Computed properties of Y2PtAl (Amm2)

The starting structure is a calculated one from the Alexandria database (agm003169340).

Structure relaxed by r2SCAN in the program VASP. Also run on that structure: the hybrid HSE06 (VASP). Relaxed separately: PBEsol (VASP) and the machine-learned potential PET-OMat-S.

Computing times, on virtual CPUs of a shared Intel Xeon server
Method | k-points | One run
r2SCAN (VASP) | 9×11×11 | not given
r2SCAN (GPAW) | 9×11×11 | 2.2 min on 8 CPUs
PBEsol (VASP) | 9×11×11 | not given
HLE17 (VASP) | 9×11×11 | not given
r2SCAN+rVV10 (VASP) | 9×11×11 | not given
HSE06 (VASP) | 8×10×10 | not given
HSE12 (VASP) | 8×10×10 | not given
PET-OMat-S | n/a | under 1 s on 1 CPU
One run is the wall time to compute the 4-atom cell from scratch, at fixed geometry with those k-points, plus any analysis of its bands, orbitals and charges, which differs between methods. HSE06 (VASP) takes its exact exchange from every second k-point along each axis. HSE12 (VASP) takes its exact exchange from every second k-point along each axis.

HSE06 tends to make a metal's bands too wide and its moments too large, so a GGA is often nearer to measurement. The density of states is a broadened average over interpolated bands, and can be 20% or more from the value at the Fermi level itself. The k-mesh alone can make changes of about 3% in the density of states, so its trend here is hardly resolved.

The crystal is orthorhombic (Amm2). Its primitive cell in POSCAR format:
Y2PtAl
1.0
4.3293 0 0
0 1.981 5.4719
0 -1.981 5.4719
Al Y Pt
1 2 1
Direct
0.5 0.4214 0.4214
0 0.9988 0.9988
0.5 0.7102 0.7102
0 0.2826 0.2826

At 0 K, PET-OMat-S finds no imaginary vibration in a supercell of 64 atoms.

Formation energy (eV/atom): r2SCAN gives −0.918, PBEsol gives −0.816, PET-OMat-S gives −0.848
Volume per atom (Å³): r2SCAN gives 23.46, PBEsol gives 22.63, PET-OMat-S gives 23.73
Bulk modulus (GPa): PET-OMat-S gives 76
Density of states within 0.4 eV of E_F (states/eV per atom): r2SCAN gives 0.85, HSE06 gives 0.71, PBEsol gives 0.90

It has no band gap in r2SCAN. It has none in HSE06 or HSE12 either.